Relaxed structures: Co2TlSe2

Films of Co2TlSe2 with (101) faces were cut to different thicknesses. Each has the bulk's composition, and bare surfaces. The in-plane lattice was held at the bulk's, and all atoms relaxed.

Co2TlSe2 (I4/mmm), spin-polarized, relaxed in PBEsol:
{"group": "I4/mmm", "cell": {"a": 3.774, "c": 13.21}, "sites": [["Co", "4d", 0, 0.5, 0.25], ["Se", "4e", 0, 0, 0.3498], ["Tl", "2a", 0, 0, 0]]}

Co2TlSe2 (I4/mmm), spin-polarized, relaxed in r2SCAN (doubtful):
{"group": "I4/mmm", "cell": {"a": 3.766, "c": 14.731}, "sites": [["Co", "4d", 0, 0.5, 0.25], ["Se", "4e", 0, 0, 0.3555], ["Tl", "2a", 0, 0, 0]]}

The (101) surface of Co2TlSe2 (I4/mmm), 3.6 Å film, spin-polarized, relaxed in PBEsol:
5
Lattice="3.7752 0 0 -1.8876 6.8679 0 0 0 15.5379" pbc="T T F"
Se 0 3.968 6.248
Co 1.888 3.723 7.424
Tl 0 1.033 7.769
Co 0 5.211 8.114
Se 1.888 4.966 9.29

The (101) surface of Co2TlSe2 (I4/mmm), 3.6 Å film, spin-polarized, relaxed in r2SCAN (doubtful):
5
Lattice="3.7648 0 0 -1.8824 7.597 0 0 0 15.5379" pbc="T T F"
Se 0 4.124 6.14
Co 1.882 4.213 7.528
Tl 0 1.143 7.769
Co 0 5.669 8.01
Se 1.882 5.759 9.398

The (101) surface of Co2TlSe2 (I4/mmm), 7.3 Å film, spin-polarized, relaxed in PBEsol:
10
Lattice="3.7752 0 0 -1.8876 6.8679 0 0 0 19.1649" pbc="T T F"
Se 0 4.429 6.612
Tl 0 1.372 7.147
Co 1.888 3.599 7.468
Co 0 4.423 8.913
Se 0 6.621 9.483
Se 1.888 3.346 9.681
Co 1.888 5.544 10.252
Co 0 6.368 11.697
Tl 0 1.728 12.018
Se 1.888 5.539 12.553

The (101) surface of Co2TlSe2 (I4/mmm), 10.9 Å film, spin-polarized, relaxed in PBEsol:
15
Lattice="3.7752 0 0 -1.8876 6.8679 0 0 0 22.7919" pbc="T T F"
Se 0 4.765 6.153
Co 1.888 4.692 7.181
Tl 0 0.476 7.685
Co 0 4.827 8.809
Se 1.888 3.537 9.073
Se 0 6.62 10.196
Co 1.888 5.346 10.505
Tl 0 2.066 11.396
Co 0 5.654 12.287
Se 1.888 4.381 12.595
Se 1.888 0.596 13.718
Co 1.888 6.174 13.983
Tl 0 3.657 15.107
Co 0 6.308 15.611
Se 1.888 6.235 16.639
